Triclinic TaVSe5 from first principles

This crystal was built from Ta2O5 (C2/c) by replacing 50% of the Ta by V in an ordered pattern, then replacing O by Se.

Method
Structure relaxed by PBEsol in our DFT code. Also run on that structure: TASK (VASP). Relaxed separately: the machine-learned potential PET-MAD-S 1.6.

Computing times, on virtual CPUs of a shared AMD EPYC server
Method | k-points | One run
PBEsol (our DFT code) | 6×6×5 | 2.7 min on 2 CPUs
TASK (VASP) | 6×6×5 | not given
HSE06 (VASP) | 3×3×3 | not given
PET-MAD-S 1.6 | n/a | under 1 s on 1 CPU
PBEsol+DMFT (w2dynamics) | 6×6×6 | not given
One run is the wall time to compute the 14-atom cell from scratch, at fixed geometry with those k-points, plus any analysis of its bands, orbitals and charges, which differs between methods. DMFT's k-points and times are for primitive cells, which can have fewer atoms, and one run covers its bands and all the iterations of its loop.

An atom moved by 1.0 Å as the cell relaxed, so its bonds may not be those that it was built with. TASK is a meta-GGA for band gaps, whose exchange depends strongly on the kinetic energy density, with LDA correlation. The density of states is a broadened average over interpolated bands, and can be 20% or more from the value at the Fermi level itself.

Structure
The crystal is triclinic (P-1). Its primitive cell in POSCAR format:
TaVSe5
1.0
7.4448 -2.9767 -0.1916
7.3827 2.8118 -0.2256
-1.7624 -0.0262 6.9317
Se Ta V
10 2 2
Direct
0.9287 0.0566 0.7413
0.0713 0.9434 0.2587
0.5518 0.6194 0.5766
0.4482 0.3806 0.4234
0.3791 0.4547 0.9124
0.6209 0.5453 0.0876
0.2652 0.1685 0.1001
0.7348 0.8315 0.8999
0.8121 0.7471 0.4055
0.1879 0.2529 0.5945
0.9034 0.3953 0.8433
0.0966 0.6047 0.1567
0.5865 0.1092 0.6489
0.4135 0.8908 0.3511

Properties
Formation energy (eV/atom): PBEsol gives −0.515
Volume per atom (Å³): PBEsol gives 21.09, PET-MAD-S 1.6 gives 22.06
Bulk modulus (GPa): PET-MAD-S 1.6 gives 50
Density of states within 0.4 eV of E_F (states/eV per atom): PBEsol gives 0.57, TASK gives 0.48
Highest phonon at Γ (cm⁻¹): PBEsol gives 293, PET-MAD-S 1.6 gives 293

It has no band gap in PBEsol, and the states at the Fermi level are mainly V d and Se p. r2SCAN in our DFT code has no result, as its relaxation didn't settle in 14 steps. Dynamical mean-field theory (PBEsol+DMFT in w2dynamics; U = 4.9 eV and J = 0.64 eV on V d; a static U of 3 eV on Se p) describes the paramagnet at 600 K. Such results depend on U and J, and some true Mott insulators stay metals. The paramagnet is a metal whose quasiparticles are damped, so its mass enhancement is rough. It has a mass enhancement of 1.6 and unscreened d moments of up to 0.9 μB.

Stability
At 0 K, PBEsol finds no imaginary vibration at the zone centre.